Relaxed structures from a DFT study of Ti on Zn's site in ZnTe (F-43m)

They can include metastable forms and reference structures, such as a clean host or a free molecule. Learned potentials proposed many of the starting structures, and made any amorphous part.

A periodic cell (Te27TiZn26, charge +2), relaxed in r2SCAN+rVV10:
54
Lattice="9.1221 0 -9.1221 0 9.1221 -9.1221 9.1221 9.1221 0" pbc="T T T"
Te 10.597 10.615 -16.774
Te 13.677 13.674 -16.706
Te 16.676 16.698 -16.676
Te 10.643 7.609 -13.665
Te 7.61 10.638 -13.658
Te 13.684 10.67 -13.682
Te 10.662 13.673 -13.69
Te 16.708 13.676 -13.676
Te 13.683 16.712 -13.683
Zn 6.096 6.103 -12.146
Zn 9.126 9.124 -12.138
Zn 12.148 12.155 -12.143
Te 13.687 13.677 -10.656
Te 10.697 16.699 -10.684
Te 10.638 4.583 -10.638
Te 7.603 7.605 -10.639
Te 13.667 7.607 -10.642
Te 4.587 10.64 -10.632
Te 10.639 10.638 -10.638
Te 16.753 10.636 -10.604
Te 7.612 13.667 -10.634
Zn 6.033 3.096 -9.051
Zn 3.098 6.04 -9.053
Zn 9.122 6.112 -9.121
Zn 6.105 9.124 -9.116
Zn 12.141 9.122 -9.125
Zn 9.123 12.146 -9.12
Ti 9.11 18.144 -9.133
Te 7.604 4.583 -7.606
Te 4.58 7.609 -7.598
Te 10.638 7.604 -7.605
Te 7.606 10.638 -7.604
Te 13.656 10.637 -7.61
Te 10.633 13.667 -7.608
Zn 3.042 3.059 -6.077
Zn 6.072 6.081 -6.064
Zn 12.15 6.104 -6.096
Zn 9.117 9.121 -6.101
Zn 6.101 12.156 -6.097
Zn 6.024 0.087 -6.023
Zn 9.053 3.097 -6.034
Zn 0.062 6.04 -6.022
Zn 3.081 9.087 -6.04
Te 4.56 4.552 -4.561
Te 7.604 7.605 -4.574
Te 10.632 10.637 -4.585
Zn 3.103 0.09 -3.099
Zn 0.069 3.096 -3.085
Zn 9.071 6.038 -3.092
Zn 3.055 6.081 -3.051
Zn 6.043 9.083 -3.079
Zn 6.081 3.062 -3.042
Zn 3.086 3.096 -0.066
Zn 6.029 6.038 -0.06

A periodic cell (Te27TiZn26, net moment 2 μB), relaxed in r2SCAN+rVV10 with forces of up to 0.18 eV/Å left:
54
Lattice="9.1221 0 -9.1221 0 9.1221 -9.1221 9.1221 9.1221 0" pbc="T T T"
Te 10.691 10.701 -16.675
Te 13.682 13.68 -16.718
Te 16.641 16.643 -16.641
Zn 12.178 9.129 -15.187
Zn 15.206 12.169 -15.203
Te 10.644 7.601 -13.681
Te 7.602 10.642 -13.68
Te 13.683 10.646 -13.683
Te 10.647 13.68 -13.683
Te 16.718 13.68 -13.682
Te 13.682 16.714 -13.683
Zn 6.085 6.09 -12.158
Zn 12.163 6.089 -12.161
Zn 9.123 9.13 -12.16
Zn 15.189 9.127 -12.177
Zn 12.163 12.169 -12.161
Te 16.67 10.706 -10.693
Te 10.726 16.641 -10.721
Te 10.642 4.562 -10.642
Te 7.602 7.601 -10.642
Te 13.681 7.601 -10.644
Te 4.563 10.641 -10.643
Te 10.643 10.642 -10.643
Te 7.6 13.677 -10.644
Te 13.684 13.679 -10.648
Zn 6.062 3.069 -9.111
Zn 3.069 6.06 -9.106
Zn 9.123 6.09 -9.12
Zn 6.083 9.13 -9.12
Zn 12.163 9.13 -9.12
Zn 9.123 12.169 -9.12
Ti 9.117 18.192 -9.125
Te 7.602 4.562 -7.6
Te 4.562 7.601 -7.599
Te 10.643 7.601 -7.601
Te 7.601 10.642 -7.6
Te 13.68 10.641 -7.601
Te 10.643 13.675 -7.599
Zn 6.057 0.018 -6.053
Zn 3.043 3.047 -6.078
Zn 9.115 3.067 -6.061
Zn 0.014 6.062 -6.053
Zn 6.082 6.089 -6.08
Zn 12.162 6.088 -6.082
Zn 9.124 9.13 -6.08
Te 4.561 4.561 -4.56
Te 7.599 7.601 -4.563
Te 10.642 10.642 -4.563
Zn 3.066 0.017 -3.064
Zn 0.009 3.068 -3.058
Zn 9.112 6.063 -3.065
Zn 6.081 3.047 -3.04
Zn 3.059 3.067 -0.006
Zn 6.056 6.062 -0.012

A periodic cell (Te27TiZn26, charge -2), relaxed in r2SCAN+rVV10:
54
Lattice="9.1221 0 -9.1221 0 9.1221 -9.1221 9.1221 9.1221 0" pbc="T T T"
Te 16.817 16.743 -16.793
Te 13.713 13.72 -16.729
Te 10.727 10.741 -16.644
Zn 15.253 18.149 -15.282
Zn 9.139 12.213 -15.167
Zn 15.204 12.182 -15.206
Zn 12.201 15.234 -15.195
Te 10.64 7.585 -13.707
Te 7.595 10.635 -13.719
Te 13.708 10.645 -13.675
Te 10.668 13.727 -13.672
Te 16.723 13.707 -13.703
Te 13.692 16.792 -13.695
Zn 12.169 6.103 -12.166
Zn 9.126 9.137 -12.197
Zn 6.07 12.124 -12.181
Zn 12.184 12.189 -12.181
Zn 18.225 12.184 -12.2
Zn 15.184 15.231 -12.203
Zn 9.161 15.216 -12.111
Zn 12.096 18.137 -12.129
Te 10.652 4.571 -10.658
Te 7.604 7.604 -10.657
Te 4.533 10.627 -10.664
Te 10.65 10.642 -10.665
Te 16.721 10.697 -10.674
Te 7.591 13.649 -10.665
Te 13.681 13.714 -10.655
Te 13.704 7.599 -10.641
Te 10.557 16.76 -10.567
Zn 15.193 12.182 -9.175
Zn 12.104 15.206 -9.186
Ti 9.157 0.122 -9.087
Zn 9.127 6.088 -9.129
Zn 6.061 9.133 -9.136
Zn 12.187 9.142 -9.133
Zn 3.084 12.2 -9.117
Zn 9.124 12.173 -9.136
Zn 6.151 15.221 -9.099
Te 7.597 4.572 -7.604
Te 4.547 7.583 -7.627
Te 10.649 7.606 -7.611
Te 7.598 10.635 -7.611
Te 13.709 10.642 -7.613
Te 10.656 13.646 -7.609
Zn 6.09 6.107 -6.095
Zn 3.069 9.12 -6.074
Zn 9.126 9.136 -6.07
Zn 12.174 12.14 -6.085
Zn 9.099 15.193 -6.14
Te 4.565 4.559 -4.569
Te 7.613 7.596 -4.553
Te 10.65 10.637 -4.556
Zn 6.112 9.142 -3.029

A periodic cell (Te27TiZn26, charge -2, net moment 2 μB), relaxed in r2SCAN+rVV10 with forces of up to 0.15 eV/Å left:
54
Lattice="9.1221 0 -9.1221 0 9.1221 -9.1221 9.1221 9.1221 0" pbc="T T T"
Ti 9.272 9.329 -18.1
Te 16.736 16.723 -16.778
Te 13.697 13.706 -16.72
Te 10.86 10.823 -16.497
Zn 15.178 12.163 -15.211
Zn 18.191 15.209 -15.24
Zn 15.222 18.188 -15.244
Te 10.63 7.568 -13.683
Te 7.596 10.619 -13.693
Te 13.692 10.642 -13.674
Te 10.649 13.709 -13.665
Te 16.71 13.68 -13.691
Te 13.68 16.732 -13.687
Zn 12.156 6.074 -12.159
Zn 9.125 9.119 -12.173
Zn 15.188 9.128 -12.179
Zn 6.066 12.119 -12.172
Zn 12.157 12.164 -12.186
Zn 18.198 12.158 -12.169
Zn 15.192 15.204 -12.174
Zn 9.124 15.198 -12.149
Zn 12.12 18.188 -12.148
Te 16.685 10.638 -10.683
Te 7.582 13.658 -10.661
Te 13.677 13.68 -10.654
Te 10.633 4.548 -10.647
Te 7.604 7.598 -10.64
Te 13.685 7.59 -10.647
Te 4.545 10.617 -10.645
Te 10.642 10.639 -10.646
Te 10.589 16.72 -10.635
Zn 15.201 12.158 -9.168
Zn 12.124 15.209 -9.175
Zn 9.123 6.079 -9.12
Zn 6.069 9.117 -9.12
Zn 12.172 9.126 -9.133
Zn 9.112 12.169 -9.132
Zn 6.096 15.199 -9.115
Te 7.597 4.55 -7.608
Te 4.556 7.57 -7.612
Te 10.641 7.606 -7.603
Te 7.597 10.638 -7.603
Te 13.689 10.638 -7.604
Te 10.64 13.678 -7.604
Zn 6.081 6.076 -6.089
Zn 12.162 6.079 -6.083
Zn 9.11 9.126 -6.073
Zn 12.154 12.156 -6.092
Zn 9.099 3.081 -6.034
Zn 3.084 9.056 -6.032
Te 4.561 4.545 -4.561
Te 7.596 7.591 -4.561
Te 10.64 10.639 -4.558
Zn 3.078 3.077 -0.018

A periodic cell (Te27TiZn26, charge -4), relaxed in r2SCAN+rVV10 with forces of up to 0.11 eV/Å left:
54
Lattice="9.1221 0 -9.1221 0 9.1221 -9.1221 9.1221 9.1221 0" pbc="T T T"
Zn 15.312 15.258 -18.177
Ti 9.337 9.447 -18.075
Te 16.918 16.86 -16.926
Te 13.736 13.753 -16.705
Te 10.896 10.846 -16.481
Zn 15.307 18.076 -15.324
Zn 15.179 12.186 -15.184
Zn 12.209 15.234 -15.169
Te 10.597 7.537 -13.712
Te 7.599 10.627 -13.731
Te 13.685 10.639 -13.683
Te 10.661 13.748 -13.662
Te 16.708 13.714 -13.68
Te 13.696 16.82 -13.689
Zn 12.156 6.104 -12.162
Zn 9.134 9.135 -12.206
Zn 15.219 9.159 -12.167
Zn 6.076 12.099 -12.174
Zn 18.159 12.129 -12.183
Zn 12.178 12.193 -12.201
Zn 15.153 15.226 -12.206
Zn 9.15 15.237 -12.113
Zn 12.048 18.078 -12.099
Te 10.639 4.552 -10.666
Te 7.601 7.609 -10.655
Te 4.518 10.615 -10.66
Te 10.661 10.635 -10.66
Te 7.582 13.651 -10.666
Te 13.671 13.72 -10.659
Te 13.717 7.589 -10.641
Te 16.782 10.557 -10.635
Te 10.433 16.837 -10.523
Zn 15.2 12.106 -9.275
Zn 12.01 15.215 -9.27
Zn 9.128 6.081 -9.133
Zn 6.053 9.135 -9.123
Zn 12.213 9.134 -9.124
Zn 3.117 12.235 -9.123
Zn 9.133 12.186 -9.137
Te 4.52 7.549 -7.673
Te 7.572 4.551 -7.649
Te 10.652 7.605 -7.603
Te 7.597 10.646 -7.602
Te 13.743 10.631 -7.606
Te 10.667 13.649 -7.592
Zn 8.994 15.199 -6.218
Zn 9.106 3.115 -6.054
Zn 6.064 6.093 -6.139
Zn 3.068 9.017 -6.054
Zn 9.124 9.133 -6.056
Zn 12.182 12.114 -6.098
Te 4.566 4.553 -4.568
Te 7.589 7.582 -4.576
Te 10.66 10.636 -4.543

A periodic cell (Te27TiZn26, charge -3, net moment 1 μB), relaxed in r2SCAN+rVV10 with forces of up to 0.12 eV/Å left:
54
Lattice="9.1221 0 -9.1221 0 9.1221 -9.1221 9.1221 9.1221 0" pbc="T T T"
Te 16.858 16.732 -16.878
Te 13.722 13.746 -16.716
Te 10.873 10.873 -16.492
Zn 15.286 18.082 -15.324
Zn 15.18 12.173 -15.212
Zn 12.199 15.24 -15.193
Te 10.626 7.572 -13.698
Te 7.589 10.615 -13.73
Te 13.689 10.642 -13.688
Te 16.704 13.701 -13.698
Te 10.678 13.757 -13.656
Te 13.692 16.803 -13.7
Zn 12.16 6.091 -12.165
Zn 9.128 9.143 -12.194
Zn 6.068 12.107 -12.191
Zn 12.174 12.18 -12.196
Zn 15.177 15.237 -12.215
Zn 9.137 15.211 -12.127
Zn 12.06 18.071 -12.104
Te 7.606 7.611 -10.654
Te 4.525 10.614 -10.674
Te 10.652 10.65 -10.66
Te 16.686 10.667 -10.705
Te 7.581 13.646 -10.676
Te 13.693 13.71 -10.678
Te 10.643 4.558 -10.649
Te 13.7 7.595 -10.647
Te 10.489 16.738 -10.535
Zn 15.19 12.162 -9.178
Zn 12.094 15.197 -9.211
Zn 9.13 6.092 -9.129
Zn 6.061 9.14 -9.136
Zn 12.19 9.141 -9.137
Zn 3.123 12.221 -9.144
Zn 9.121 12.18 -9.137
Zn 6.139 15.215 -9.113
Ti 9.274 0.297 -8.985
Te 7.607 4.559 -7.616
Te 4.553 7.569 -7.644
Te 10.653 7.619 -7.608
Te 7.597 10.643 -7.606
Te 13.718 10.639 -7.602
Te 10.656 13.665 -7.601
Zn 9.066 15.195 -6.15
Zn 6.088 6.091 -6.108
Zn 3.075 9.052 -6.066
Zn 9.122 9.135 -6.069
Zn 12.172 12.133 -6.086
Zn 9.11 3.118 -6.001
Te 4.567 4.562 -4.567
Te 7.604 7.591 -4.566
Te 10.658 10.633 -4.544
Zn 6.072 9.13 -3.068
Zn 9.093 12.162 -3.077

A periodic cell (Te27TiZn26, charge -1, net moment 3 μB), relaxed in r2SCAN+rVV10 with forces of up to 0.15 eV/Å left:
54
Lattice="9.1221 0 -9.1221 0 9.1221 -9.1221 9.1221 9.1221 0" pbc="T T T"
Ti 9.198 9.262 -18.171
Zn 15.205 15.2 -18.226
Te 13.685 13.684 -16.716
Te 16.712 16.695 -16.741
Te 10.793 10.767 -16.568
Zn 15.192 12.169 -15.196
Zn 12.164 15.201 -15.201
Zn 18.204 15.208 -15.22
Zn 15.214 18.193 -15.225
Te 10.631 7.579 -13.685
Te 7.587 10.625 -13.691
Te 13.682 10.639 -13.684
Te 10.65 13.683 -13.68
Te 16.716 13.68 -13.686
Te 13.682 16.714 -13.684
Zn 6.08 6.082 -12.164
Zn 12.157 6.088 -12.154
Zn 9.127 9.131 -12.17
Zn 6.082 12.157 -12.16
Zn 12.169 12.169 -12.174
Zn 18.216 12.163 -12.171
Zn 9.139 15.199 -12.162
Zn 12.141 18.193 -12.152
Te 4.551 10.626 -10.654
Te 16.655 10.661 -10.712
Te 10.626 16.692 -10.654
Te 10.635 4.551 -10.647
Te 7.602 7.601 -10.641
Te 13.683 7.591 -10.642
Te 10.642 10.642 -10.644
Te 7.596 13.678 -10.648
Te 13.68 13.68 -10.65
Zn 15.195 12.163 -9.151
Zn 12.144 15.206 -9.161
Zn 9.125 6.083 -9.119
Zn 6.073 9.131 -9.116
Zn 12.173 9.131 -9.124
Zn 9.121 12.18 -9.122
Te 7.596 4.552 -7.609
Te 4.556 7.579 -7.612
Te 10.642 7.601 -7.602
Te 7.599 10.642 -7.601
Te 13.687 10.637 -7.599
Te 10.643 13.68 -7.6
Zn 3.04 3.042 -6.082
Zn 6.089 6.088 -6.087
Zn 9.119 9.131 -6.07
Zn 9.108 3.07 -6.046
Zn 3.074 9.085 -6.045
Te 4.561 4.558 -4.561
Te 7.601 7.591 -4.561
Te 10.645 10.637 -4.556
Zn 6.06 9.117 -3.063
Zn 3.073 3.069 -0.009

A periodic cell (Te27TiZn26, charge +1, net moment 1 μB), relaxed in r2SCAN+rVV10 with forces of up to 0.10 eV/Å left:
54
Lattice="9.1221 0 -9.1221 0 9.1221 -9.1221 9.1221 9.1221 0" pbc="T T T"
Te 10.667 10.647 -16.722
Te 13.674 13.672 -16.713
Te 16.629 16.673 -16.669
Te 10.639 7.603 -13.678
Te 7.608 10.642 -13.675
Te 13.681 10.652 -13.684
Te 10.651 13.68 -13.683
Te 16.714 13.679 -13.681
Te 13.682 16.714 -13.683
Zn 6.089 6.096 -12.152
Zn 9.124 9.129 -12.15
Zn 12.158 12.163 -12.153
Te 16.692 10.655 -10.652
Te 13.688 13.675 -10.651
Te 10.743 16.676 -10.691
Te 10.641 4.569 -10.643
Te 7.601 7.601 -10.642
Te 13.675 7.603 -10.642
Te 4.573 10.646 -10.639
Te 10.642 10.642 -10.641
Te 7.604 13.677 -10.641
Zn 6.058 3.079 -9.088
Zn 3.093 6.045 -9.078
Zn 9.123 6.099 -9.12
Zn 6.092 9.13 -9.12
Zn 12.155 9.129 -9.12
Zn 9.123 12.161 -9.121
Ti 9.115 18.156 -9.128
Te 7.604 4.568 -7.6
Te 4.571 7.604 -7.6
Te 10.642 7.601 -7.602
Te 7.602 10.643 -7.602
Te 13.673 10.646 -7.604
Te 10.639 13.677 -7.602
Zn 3.04 3.057 -6.073
Zn 9.093 3.074 -6.055
Zn 6.079 6.089 -6.073
Zn 12.156 6.096 -6.089
Zn 3.069 9.103 -6.052
Zn 9.122 9.128 -6.09
Zn 6.088 12.163 -6.088
Zn 6.035 0.059 -6.033
Zn 0.033 6.058 -6.047
Te 4.56 4.562 -4.561
Te 7.605 7.601 -4.565
Te 10.636 10.643 -4.567
Zn 3.092 0.061 -3.085
Zn 0.033 3.077 -3.064
Zn 9.095 6.06 -3.067
Zn 6.052 9.102 -3.07
Zn 6.084 3.057 -3.046
Zn 3.046 6.09 -3.045
Zn 3.064 3.075 -0.03
Zn 6.033 6.044 -0.034

A periodic cell (Te27TiZn26, charge -1, net moment 3 μB), relaxed in r2SCAN+rVV10 with forces of up to 0.12 eV/Å left:
54
Lattice="9.1221 0 -9.1221 0 9.1221 -9.1221 9.1221 9.1221 0" pbc="T T T"
Zn 12.092 12.091 -18.175
Zn 15.176 15.209 -18.029
Te 10.52 10.5 -16.869
Te 13.653 13.626 -16.691
Te 16.789 16.798 -16.717
Zn 12.104 9.215 -15.273
Zn 9.203 12.076 -15.296
Zn 9.116 6.122 -15.205
Zn 6.111 9.124 -15.206
Zn 15.243 12.185 -15.167
Zn 12.191 15.22 -15.179
Te 10.672 7.623 -13.675
Te 7.619 10.668 -13.675
Te 13.675 10.653 -13.7
Te 10.678 13.616 -13.734
Te 16.755 13.691 -13.654
Te 13.702 16.735 -13.668
Zn 6.099 6.096 -12.152
Zn 9.139 9.144 -12.169
Zn 9.322 15.18 -12.202
Zn 9.124 3.038 -12.11
Zn 12.194 6.124 -12.137
Zn 3.038 9.119 -12.133
Zn 15.245 9.367 -12.117
Zn 12.203 12.186 -12.138
Te 10.68 4.58 -10.622
Te 7.622 7.613 -10.63
Te 13.731 7.637 -10.607
Te 4.578 10.664 -10.632
Te 10.66 10.654 -10.628
Te 7.626 13.725 -10.62
Te 13.717 13.687 -10.621
Te 10.641 16.777 -10.597
Te 16.878 10.629 -10.497
Zn 6.138 3.034 -9.13
Zn 3.042 6.12 -9.142
Zn 9.138 6.084 -9.106
Zn 6.085 9.142 -9.11
Zn 12.193 9.156 -9.084
Zn 9.151 12.203 -9.099
Te 7.623 4.573 -7.569
Te 4.574 7.617 -7.584
Te 10.662 7.608 -7.582
Te 7.624 10.65 -7.587
Te 13.705 10.672 -7.577
Te 10.667 13.71 -7.584
Zn 3.057 3.071 -6.067
Zn 6.105 6.118 -6.057
Zn 9.16 9.149 -6.045
Te 4.577 4.588 -4.546
Te 7.635 7.627 -4.514
Te 10.67 10.668 -4.54
Zn 6.1 3.08 -3.027
Ti 7.672 7.663 -1.443

A periodic cell (Te27TiZn26, charge -2), relaxed in r2SCAN+rVV10 with forces of up to 0.15 eV/Å left:
54
Lattice="9.1221 0 -9.1221 0 9.1221 -9.1221 9.1221 9.1221 0" pbc="T T T"
Zn 12.118 12.119 -18.154
Zn 15.221 15.245 -18.17
Te 10.556 10.535 -16.824
Te 16.825 16.848 -16.769
Te 13.705 13.681 -16.718
Zn 9.216 12.113 -15.261
Zn 12.134 9.226 -15.238
Zn 15.223 12.183 -15.167
Zn 12.203 15.204 -15.173
Zn 18.194 15.252 -15.245
Zn 15.234 18.221 -15.236
Te 10.653 7.61 -13.691
Te 7.611 10.659 -13.688
Te 10.661 13.671 -13.679
Te 16.752 13.689 -13.658
Te 13.703 16.739 -13.664
Te 13.731 10.625 -13.646
Zn 6.098 6.091 -12.15
Zn 9.141 9.146 -12.177
Zn 12.207 12.18 -12.153
Zn 9.213 15.236 -12.161
Zn 12.166 6.127 -12.124
Zn 15.294 9.223 -12.074
Zn 18.211 12.122 -12.107
Zn 6.11 12.187 -12.144
Zn 12.131 18.221 -12.129
Te 10.664 4.555 -10.63
Te 7.625 7.614 -10.627
Te 13.626 7.672 -10.593
Te 4.566 10.659 -10.638
Te 10.66 10.653 -10.634
Te 7.662 13.635 -10.615
Te 13.71 13.687 -10.621
Te 10.598 16.83 -10.551
Te 16.917 10.595 -10.448
Zn 15.255 12.12 -9.158
Zn 12.127 15.244 -9.168
Zn 9.14 6.07 -9.106
Zn 6.078 9.145 -9.108
Zn 12.156 9.162 -9.063
Zn 9.171 12.172 -9.083
Te 7.615 4.552 -7.586
Te 4.561 7.607 -7.596
Te 10.665 7.586 -7.58
Te 7.623 10.65 -7.586
Te 13.687 10.676 -7.57
Te 10.665 13.701 -7.577
Zn 6.12 6.117 -6.084
Zn 9.186 9.154 -6.077
Zn 3.078 3.097 -6.045
Te 7.655 7.654 -4.615
Te 10.675 10.677 -4.553
Te 4.598 4.613 -4.525
Ti 7.714 7.715 -1.398

A periodic cell (Te27TiZn26, charge -2, net moment 2 μB), relaxed in r2SCAN+rVV10 with forces of up to 0.13 eV/Å left:
54
Lattice="9.1221 0 -9.1221 0 9.1221 -9.1221 9.1221 9.1221 0" pbc="T T T"
Zn 12.092 12.092 -18.175
Zn 15.125 15.249 -18.066
Te 10.565 10.492 -16.821
Te 16.791 16.8 -16.768
Te 13.67 13.617 -16.694
Zn 9.195 12.078 -15.293
Zn 9.095 6.144 -15.222
Zn 12.153 9.225 -15.222
Zn 15.245 12.172 -15.163
Zn 12.198 15.195 -15.18
Te 10.664 7.62 -13.673
Te 7.604 10.66 -13.681
Te 10.691 13.598 -13.723
Te 16.749 13.705 -13.662
Te 13.691 16.742 -13.677
Te 13.739 10.642 -13.639
Zn 6.089 6.104 -12.157
Zn 9.139 9.153 -12.169
Zn 9.333 15.209 -12.244
Zn 12.165 6.114 -12.116
Zn 15.303 9.309 -12.051
Zn 18.204 12.132 -12.116
Zn 12.213 12.165 -12.132
Zn 12.127 18.226 -12.13
Te 10.658 4.552 -10.634
Te 7.624 7.613 -10.625
Te 13.642 7.628 -10.572
Te 4.573 10.664 -10.644
Te 10.651 10.656 -10.616
Te 13.704 13.704 -10.621
Te 7.633 13.771 -10.632
Te 10.595 16.787 -10.587
Te 16.984 10.646 -10.394
Zn 15.252 12.124 -9.176
Zn 3.025 6.145 -9.149
Zn 9.14 6.065 -9.104
Zn 12.172 9.141 -9.06
Zn 6.084 9.155 -9.108
Zn 9.139 12.233 -9.112
Te 7.611 4.548 -7.589
Te 4.585 7.619 -7.579
Te 10.663 7.584 -7.579
Te 7.637 10.654 -7.593
Te 13.686 10.684 -7.582
Te 10.665 13.721 -7.58
Zn 3.069 3.093 -6.054
Zn 6.139 6.114 -6.068
Zn 9.181 9.134 -6.06
Zn 15.228 9.104 -6.124
Te 7.698 7.604 -4.576
Te 10.667 10.681 -4.554
Te 4.583 4.617 -4.537
Zn 6.115 3.104 -3.014
Ti 7.62 7.692 -1.498

A periodic cell (Te64TiZn63, charge +2), relaxed in r2SCAN+rVV10:
128
Lattice="-12.1628 0 12.1628 0 12.1628 12.1628 -12.1628 12.1628 0" pbc="T T T"
Zn -6.078 6.084 0.023
Zn -3.1 3.105 0.066
Zn -9.062 9.072 0.06
Zn -3.107 0.078 3.106
Zn -6.098 3.067 3.058
Zn -0.071 3.107 3.1
Zn -9.109 6.076 3.055
Zn -3.061 6.102 3.061
Zn -12.106 9.072 3.1
Zn -6.069 9.112 3.061
Zn -9.07 12.112 3.094
Te -4.565 4.566 4.565
Te -7.6 7.6 4.564
Te -10.642 10.647 4.581
Te -13.681 13.685 4.587
Zn -6.081 0.029 6.081
Zn -9.106 3.066 6.065
Zn -3.058 3.067 6.098
Zn -12.142 6.083 6.086
Zn -6.081 6.09 6.082
Zn -0.021 6.082 6.076
Zn -15.197 9.132 6.096
Zn -9.104 9.112 6.093
Zn -3.058 9.112 6.07
Zn -12.16 12.167 6.117
Zn -6.083 12.15 6.081
Zn -9.128 15.203 6.096
Te -7.598 4.566 7.599
Te -10.64 7.607 7.605
Te -4.562 7.601 7.602
Te -13.684 10.644 7.609
Te -7.605 10.645 7.606
Te -16.72 13.687 7.606
Te -10.64 13.688 7.609
Te -13.683 16.724 7.606
Zn -9.056 0.079 9.056
Zn -12.098 3.104 9.065
Zn -6.065 3.067 9.105
Zn -15.198 6.101 9.128
Zn -9.103 6.101 9.102
Zn -3.054 6.076 9.109
Zn -18.231 9.132 9.129
Zn -12.157 9.132 9.126
Zn -6.094 9.112 9.104
Zn -0.056 9.07 9.063
Zn -3.096 12.112 9.067
Zn -15.199 12.173 9.128
Zn -9.127 12.162 9.127
Zn -12.168 15.204 9.127
Zn -6.097 15.204 9.127
Zn -9.126 18.234 9.128
Te -10.645 4.587 10.644
Te -13.685 7.611 10.641
Te -7.605 7.606 10.641
Te -16.717 10.643 10.642
Te -10.643 10.645 10.643
Te -4.581 10.647 10.642
Te -19.739 13.686 10.646
Te -13.682 13.686 10.644
Te -7.608 13.688 10.641
Te -16.719 16.724 10.643
Te -10.64 16.72 10.641
Te -13.679 19.75 10.646
Zn -9.066 3.105 12.094
Zn -6.087 6.082 12.142
Zn -3.101 9.069 12.103
Zn -12.163 6.124 12.163
Zn -15.2 9.132 12.169
Zn -9.127 9.132 12.157
Zn -18.208 12.167 12.166
Zn -12.163 12.169 12.163
Zn -6.118 12.166 12.16
Zn -15.198 15.204 12.158
Zn -9.127 15.204 12.168
Zn -12.162 18.215 12.164
Ti -12.159 24.307 12.167
Te -13.682 4.587 13.681
Te -16.721 7.607 13.686
Te -10.64 7.611 13.686
Te -19.744 10.648 13.686
Te -13.682 10.646 13.683
Te -7.608 10.643 13.685
Te -22.817 13.686 13.672
Te -16.717 13.688 13.686
Te -10.642 13.685 13.683
Te -4.586 13.686 13.681
Te -19.766 16.723 13.692
Te -13.684 16.72 13.686
Te -7.606 16.724 13.685
Te -16.729 19.759 13.689
Te -10.645 19.752 13.682
Te -13.7 22.805 13.695
Zn -9.128 6.1 15.197
Zn -12.169 9.132 15.199
Zn -6.096 9.132 15.197
Zn -15.199 12.162 15.199
Zn -9.127 12.173 15.199
Zn -18.23 15.203 15.198
Zn -12.158 15.204 15.199
Zn -15.199 18.234 15.199
Te -13.685 7.606 16.721
Te -16.72 10.645 16.722
Te -10.641 10.643 16.718
Te -19.764 13.695 16.725
Te -13.685 13.688 16.718
Te -7.604 13.687 16.721
Te -22.796 16.724 16.723
Te -16.726 16.726 16.725
Te -10.641 16.724 16.721
Te -19.766 19.767 16.722
Te -13.689 19.76 16.73
Te -16.729 22.802 16.729
Zn -9.128 9.132 18.229
Zn -12.167 12.166 18.209
Zn -15.199 15.204 18.229
Zn -18.244 18.254 18.244
Te -13.683 10.646 19.747
Te -10.645 13.686 19.741
Te -16.725 13.696 19.764
Te -19.763 16.726 19.763
Te -13.693 16.725 19.765
Te -22.798 19.76 19.759
Te -16.722 19.768 19.767
Te -19.759 22.803 19.76
Te -13.67 13.677 22.822
Te -16.725 16.726 22.796
Te -19.759 19.76 22.801
Te -22.791 22.806 22.792
